Relaxed structures: Pb2ZrTiO6

One point defect at a time was put into Pb2ZrTiO6: Pb vacancy (site 2 of 2); Ti interstitial; Li interstitial. The perfect cell has 30 atoms. Its lattice was held, and the atoms relaxed.

A neutral Pb vacancy (site 2 of 2) in Pb2ZrTiO6 (P4mm), 30-atom cell, relaxed in PBE (Quantum ESPRESSO):
{"group": "Cmm2", "cell": {"a": 5.652, "b": 16.955, "c": 8.916}, "sites": [["O", "2b", 0, 0.5, 0.5039], ["O", "2b", 0, 0.5, 0.999], ["O", "4c", 0.25, 0.25, 0.2331], ["O", "4c", 0.25, 0.25, 0.7465], ["O", "4e", 0, 0.139, 0.0144], ["O", "4e", 0, 0.1805, 0.4782], ["O", "8f", 0.2409, 0.4121, 0.7309], ["O", "8f", 0.2458, 0.418, 0.2574], ["Pb", "2a", 0, 0, 0.1147], ["Pb", "4e", 0, 0.3325, 0.5604], ["Pb", "4e", 0, 0.3509, 0.0707], ["Ti", "2b", 0, 0.5, 0.3134], ["Ti", "4e", 0, 0.1737, 0.2849], ["Zr", "2b", 0, 0.5, 0.7688], ["Zr", "4e", 0, 0.1609, 0.7932]]}

A neutral Ti interstitial in Pb2ZrTiO6 (P4mm), 30-atom cell, relaxed in PBE (Quantum ESPRESSO):
31
Lattice="-3.9964 -3.9964 0 0 0 -8.9156 7.9929 -3.9964 0" pbc="T T T"
Pb 3.812 -5.39 -8.727
O 2.435 -2.04 -8.656
Pb 0.001 -0.385 -8.555
Pb -0.06 -3.777 -8.169
Ti 4.175 -2.943 -7.706
O -2.023 -3.852 -6.693
O 2.304 -3.859 -6.668
O 5.767 -3.804 -6.696
O -0.04 -1.84 -6.62
O 4.011 -5.967 -6.312
O 0.024 -5.552 -6.317
Ti 1.997 -1.87 -6.299
Ti 5.937 -5.952 -6.244
Ti 2.068 -5.878 -6.124
O -1.886 -1.998 -4.467
O 1.874 -1.993 -4.544
O 1.987 -5.936 -4.322
Pb 3.916 -4.086 -4.056
Pb 0.058 -4.042 -4.062
Pb 0.099 -0.143 -4.052
O 3.923 -2.06 -2.601
O 6.081 -4.053 -2.47
O 4.021 -5.97 -2.411
O -1.955 -4.09 -2.363
O 1.982 -4.037 -2.288
O 0.102 -2.015 -2.321
Zr 1.896 -6.101 -2.051
Zr -1.924 -2.081 -2.075
Zr 2.091 -2.077 -1.734
O 1.166 -6.102 -0.084
O -1.886 -2.005 -0.05

A neutral Li interstitial in Pb2ZrTiO6 (P4mm), 30-atom cell, relaxed in PBE (Quantum ESPRESSO):
31
Lattice="-3.9964 -3.9964 0 0 0 -8.9156 7.9929 -3.9964 0" pbc="T T T"
O -1.937 -2.088 -8.784
O 1.879 -1.908 -8.784
O 2.05 -5.914 -8.665
Pb -3.942 -4.017 -8.161
Pb 3.915 -4.049 -8.163
Pb -0.049 -3.913 -8.161
O 5.97 -3.993 -6.663
O 3.972 -1.994 -6.663
O 4.005 -5.921 -6.623
O -2.009 -3.963 -6.597
O 2.043 -3.959 -6.623
O 0.005 -1.98 -6.597
Ti 1.912 -6.052 -6.449
Ti -1.965 -1.991 -6.303
Ti 1.977 -1.936 -6.303
Pb 3.73 -4.235 -4.722
O 2.027 -5.937 -4.623
O 5.981 -5.892 -4.524
O 2.072 -1.983 -4.524
Pb -0.064 -4.108 -3.972
Pb 7.852 -4.031 -3.972
O -2.034 -3.985 -2.433
O -0.017 -2.005 -2.433
O 3.999 -5.878 -2.266
O 2.086 -3.965 -2.266
O 0.013 -5.956 -2.19
O 6.004 -3.954 -2.19
Li 4.05 -3.914 -2.147
Zr -1.991 -2.015 -1.826
Zr 1.953 -1.962 -1.826
Zr 2.015 -5.95 -1.712
